Relaxed structures: La3CdO4

The amount of P in La3CdO4 was varied, by putting it in place of one O atom (next to 6 La) in cells of 32, 16 and 8 atoms. In each cell the atoms and the lattice relaxed.

La3CdO4 (Pm-3m), relaxed in r2SCAN (our DFT code):
{"group": "Pm-3m", "cell": {"a": 5.124}, "sites": [["Cd", "1a", 0, 0, 0], ["La", "3c", 0, 0.5, 0.5], ["O", "1b", 0.5, 0.5, 0.5], ["O", "3d", 0, 0, 0.5]]}

La3CdO4 (Pm-3m), relaxed in LDA (VASP):
{"group": "Pm-3m", "cell": {"a": 5.032}, "sites": [["Cd", "1a", 0, 0, 0], ["La", "3c", 0, 0.5, 0.5], ["O", "1b", 0.5, 0.5, 0.5], ["O", "3d", 0, 0, 0.5]]}

La3CdO4 (Pm-3m), relaxed in LAK (VASP):
{"group": "Pm-3m", "cell": {"a": 5.199}, "sites": [["Cd", "1a", 0, 0, 0], ["La", "3c", 0, 0.5, 0.5], ["O", "1b", 0.5, 0.5, 0.5], ["O", "3d", 0, 0, 0.5]]}

La3CdO4 (Pm-3m), relaxed in HSEsol (our DFT code):
{"group": "Pm-3m", "cell": {"a": 5.06}, "sites": [["Cd", "1a", 0, 0, 0], ["La", "3c", 0, 0.5, 0.5], ["O", "1b", 0.5, 0.5, 0.5], ["O", "3d", 0, 0, 0.5]]}

La3CdO4 (Pm-3m), relaxed in HSE06 (our DFT code):
{"group": "Pm-3m", "cell": {"a": 5.108}, "sites": [["Cd", "1a", 0, 0, 0], ["La", "3c", 0, 0.5, 0.5], ["O", "1b", 0.5, 0.5, 0.5], ["O", "3d", 0, 0, 0.5]]}

P substituting for O (next to 6 La) in La3CdO4 (Pm-3m), 6.25% P, relaxed in r2SCAN (our DFT code):
{"group": "Im-3m", "cell": {"a": 10.387}, "sites": [["Cd", "8c", 0.25, 0.25, 0.25], ["La", "12d", 0, 0.25, 0.5], ["La", "12e", 0, 0, 0.2609], ["O", "6b", 0, 0, 0.5], ["O", "24h", 0, 0.2542, 0.2542], ["P", "2a", 0, 0, 0]]}

P substituting for O (next to 6 La) in La3CdO4 (Pm-3m), 6.25% P, relaxed in PBEsol (Quantum ESPRESSO):
{"group": "Im-3m", "cell": {"a": 10.291}, "sites": [["Cd", "8c", 0.25, 0.25, 0.25], ["La", "12d", 0, 0.25, 0.5], ["La", "12e", 0, 0, 0.2615], ["O", "6b", 0, 0, 0.5], ["O", "24h", 0, 0.2534, 0.2534], ["P", "2a", 0, 0, 0]]}

P substituting for O (next to 6 La) in La3CdO4 (Pm-3m), 6.25% P, relaxed in HSE06 (our DFT code):
{"group": "Im-3m", "cell": {"a": 10.356}, "sites": [["Cd", "8c", 0.25, 0.25, 0.25], ["La", "12d", 0, 0.25, 0.5], ["La", "12e", 0, 0, 0.2607], ["O", "6b", 0, 0, 0.5], ["O", "24h", 0, 0.2541, 0.2541], ["P", "2a", 0, 0, 0]]}

P substituting for O (next to 6 La) in La3CdO4 (Pm-3m), 12.5% P, relaxed in r2SCAN (our DFT code):
{"group": "Fm-3m", "cell": {"a": 10.523}, "sites": [["Cd", "8c", 0.25, 0.25, 0.25], ["La", "24e", 0, 0, 0.2422], ["O", "4a", 0, 0, 0], ["O", "24d", 0, 0.25, 0.25], ["P", "4b", 0, 0, 0.5]]}

P substituting for O (next to 6 La) in La3CdO4 (Pm-3m), 12.5% P, relaxed in PBEsol (Quantum ESPRESSO):
{"group": "Fm-3m", "cell": {"a": 10.427}, "sites": [["Cd", "8c", 0.25, 0.25, 0.25], ["La", "24e", 0, 0, 0.2418], ["O", "4a", 0, 0, 0], ["O", "24d", 0, 0.25, 0.25], ["P", "4b", 0, 0, 0.5]]}

P substituting for O (next to 6 La) in La3CdO4 (Pm-3m), 12.5% P, relaxed in HSE06 (our DFT code):
{"group": "Fm-3m", "cell": {"a": 10.498}, "sites": [["Cd", "8c", 0.25, 0.25, 0.25], ["La", "24e", 0, 0, 0.2426], ["O", "4a", 0, 0, 0], ["O", "24d", 0, 0.25, 0.25], ["P", "4b", 0, 0, 0.5]]}

P substituting for O (next to 6 La) in La3CdO4 (Pm-3m), 25% P, relaxed in r2SCAN (our DFT code):
{"group": "Pm-3m", "cell": {"a": 5.446}, "sites": [["Cd", "1a", 0, 0, 0], ["La", "3c", 0, 0.5, 0.5], ["O", "3d", 0, 0, 0.5], ["P", "1b", 0.5, 0.5, 0.5]]}

P substituting for O (next to 6 La) in La3CdO4 (Pm-3m), 25% P, relaxed in PBEsol (Quantum ESPRESSO):
{"group": "Pm-3m", "cell": {"a": 5.392}, "sites": [["Cd", "1a", 0, 0, 0], ["La", "3c", 0, 0.5, 0.5], ["O", "3d", 0, 0, 0.5], ["P", "1b", 0.5, 0.5, 0.5]]}

P substituting for O (next to 6 La) in La3CdO4 (Pm-3m), 25% P, relaxed in LDA (VASP):
{"group": "Pm-3m", "cell": {"a": 5.345}, "sites": [["Cd", "1a", 0, 0, 0], ["La", "3c", 0, 0.5, 0.5], ["O", "3d", 0, 0, 0.5], ["P", "1b", 0.5, 0.5, 0.5]]}

P substituting for O (next to 6 La) in La3CdO4 (Pm-3m), 25% P, relaxed in LAK (VASP):
{"group": "Pm-3m", "cell": {"a": 5.513}, "sites": [["Cd", "1a", 0, 0, 0], ["La", "3c", 0, 0.5, 0.5], ["O", "3d", 0, 0, 0.5], ["P", "1b", 0.5, 0.5, 0.5]]}

P substituting for O (next to 6 La) in La3CdO4 (Pm-3m), 25% P, relaxed in HSEsol (our DFT code):
{"group": "Pm-3m", "cell": {"a": 5.387}, "sites": [["Cd", "1a", 0, 0, 0], ["La", "3c", 0, 0.5, 0.5], ["O", "3d", 0, 0, 0.5], ["P", "1b", 0.5, 0.5, 0.5]]}

P substituting for O (next to 6 La) in La3CdO4 (Pm-3m), 25% P, relaxed in HSE06 (our DFT code):
{"group": "Pm-3m", "cell": {"a": 5.437}, "sites": [["Cd", "1a", 0, 0, 0], ["La", "3c", 0, 0.5, 0.5], ["O", "3d", 0, 0, 0.5], ["P", "1b", 0.5, 0.5, 0.5]]}
